Relaxed structures: Fe4Co2PtNi3

In Fe4Co2PtNi3, every Pt atom was replaced by Mn or Pd. Each began in the structure of Fe4Co2PtNi3, and the atoms and the lattice relaxed within its symmetry.

Fe4Co2PdNi3 (Amm2), spin-polarized, relaxed in PBEsol (VASP):
{"group": "Amm2", "cell": {"a": 3.529, "b": 3.584, "c": 17.693}, "sites": [["Co", "2b", 0.5, 0, 0.0967], ["Co", "2b", 0.5, 0, 0.699], ["Fe", "2a", 0, 0, 0.4022], ["Fe", "2a", 0, 0, 0.5973], ["Fe", "2a", 0, 0, 0.8032], ["Fe", "2a", 0, 0, 0.9979], ["Ni", "2b", 0.5, 0, 0.3042], ["Ni", "2b", 0.5, 0, 0.498], ["Ni", "2b", 0.5, 0, 0.901], ["Pd", "2a", 0, 0, 0.2006]]}
